Orthorhombic RuAuNi4Si6 from first principles

RuAuNi4Si6 was derived from CoPtNi4Si6 (Pmm2; itself made from NiSi by substitution) by replacing Co by Ru, then replacing Pt by Au.

Method
Our DFT code relaxed the cell in r2SCAN, with our DFT code's soft PAW datasets, plane waves to 500 eV, Gaussian smearing of 0.1 eV. A copy was also relaxed with the hybrid HSE06 (our DFT code) and PBEsol (our DFT code).

Computing times, on virtual CPUs of a shared AMD EPYC server
Method | k-points | One run
r2SCAN (our DFT code) | 9×10×2 | 2 min on 1 CPU
PBEsol (our DFT code) | 9×10×2 | 72 s on 1 CPU
OFR2 (VASP) | 9×10×2 | not given
r2SCAN (our DFT code, second run) | 9×10×2 | 74 s on 1 CPU
HSE06 (our DFT code) | 9×10×2 | 85 s on 6 CPUs
HISS+SOC (our DFT code) | 9×10×2 | 5.8 min on 16 CPUs
One run is the wall time to compute the 12-atom cell from scratch, at fixed geometry with those k-points, plus any analysis of its bands, orbitals and charges, which differs between methods.

The properties listed below are for a state with no moment on Ni. HSE06 tends to make a metal's bands too wide and its moments too large, so a GGA is often nearer to measurement. The density of states is a broadened average over interpolated bands, and can be 20% or more from the value at the Fermi level itself.

Properties
Property | r2SCAN | HSE06 | PBEsol
Formation energy (eV/atom) | −0.288 | −0.373 | −0.420
Volume per atom (Å³) | 12.46 | 12.39 | 12.38
Bulk modulus (GPa) | 177 | n/a | 183
Density of states within 0.4 eV of E_F (states/eV per atom) | 0.28 | 0.21 | 0.30
Shear modulus (GPa) | 80 | n/a | 80

It has no band gap in r2SCAN. It has none in HSE06 or HISS+SOC either. The machine-learned potential SevenNet-l3i5 disagrees on the shear modulus, giving 33 GPa.

Stability
At 0 K, PBEsol finds no imaginary vibration at the zone centre, though the machine-learned potential SevenNet-l3i5 finds it unstable, with imaginary vibration in a supercell of 48 atoms (down to 99i cm⁻¹).

Structure
The crystal is orthorhombic (Pmm2). Its primitive cell in POSCAR format:
RuAuNi4Si6
1.0
3.3854 0 0
0 3.0129 0
0 0 14.6636
Si Ru Ni Au
6 1 4 1
Direct
0 0 0.0615
0.5 0.5 0.2772
0 0 0.3778
0.5 0.5 0.5995
0 0 0.7092
0.5 0.5 0.9635
0 0 0.5472
0 0 0.2178
0.5 0.5 0.1202
0.5 0.5 0.4307
0 0 0.9047
0.5 0.5 0.7905